Cubic V6GaFe from first principles

This crystal was derived from V3Ir (Pm-3n) by making a 1 + 1 superlattice of Ir and Ga (111) planes, then replacing Ir by Fe.

r2SCAN: meta-GGA DFT (VASP), gave the structure
PBEsol: plane-wave DFT (VASP), relaxed for itself
RPA@r2SCAN: random-phase approximation (VASP), at the r2SCAN geometry
MACE-MPA-0: machine-learned potential, relaxed for itself

Computing times, on virtual CPUs of a shared Intel Xeon server
Method | k-points | One run
r2SCAN (VASP) | 9×9×9 | not given
r2SCAN (GPAW) | 9×9×9 | 4 min on 6 CPUs
PBEsol (VASP) | 9×9×9 | not given
SCAN (VASP) | 9×9×9 | not given
MVS (VASP) | 9×9×9 | not given
RPA@r2SCAN (VASP) | n/a | not given
MACE-MPA-0 | n/a | under 1 s on 1 CPU
One run is the wall time to compute the 8-atom cell from scratch, at fixed geometry with those k-points, plus any analysis of its bands, orbitals and charges, which differs between methods. The RPA's time for a cell covers about twenty starts of its program, on the primitive cell and several k-meshes, which count as one run.

The properties listed below are for a state with no moment on Fe. The RPA's numerical error is about 5 meV per atom in a crystal with a clear gap and 15 in one without, or at times three times that, so it doesn't resolve smaller differences. Its formation energies count from magnetic elements whose own energies can be 0.1 to 0.2 eV per atom off. The density of states is a broadened average over interpolated bands, and can be 20% or more from the value at the Fermi level itself.

{"space_group": "Pm-3 (No. 200)", "abc_angstrom": [4.682, 4.682, 4.682], "angles": [90, 90, 90], "sites": [["V", "6f", 0, 0.5, 0.2575], ["Ga", "1a", 0, 0, 0], ["Fe", "1b", 0.5, 0.5, 0.5]]}

Formation energy (eV/atom): r2SCAN gives −0.150, PBEsol gives −0.220, RPA@r2SCAN gives −0.179, MACE-MPA-0 gives −0.163
Volume per atom (Å³): r2SCAN gives 12.83, PBEsol gives 12.58, MACE-MPA-0 gives 12.88
Bulk modulus (GPa): MACE-MPA-0 gives 130
Density of states at E_F (states/eV per atom): r2SCAN gives 0.84, PBEsol gives 0.88

It has no band gap in r2SCAN, and the states at the Fermi level are mainly V d.

At 0 K, MACE-MPA-0 finds a vibration that is very soft or unstable.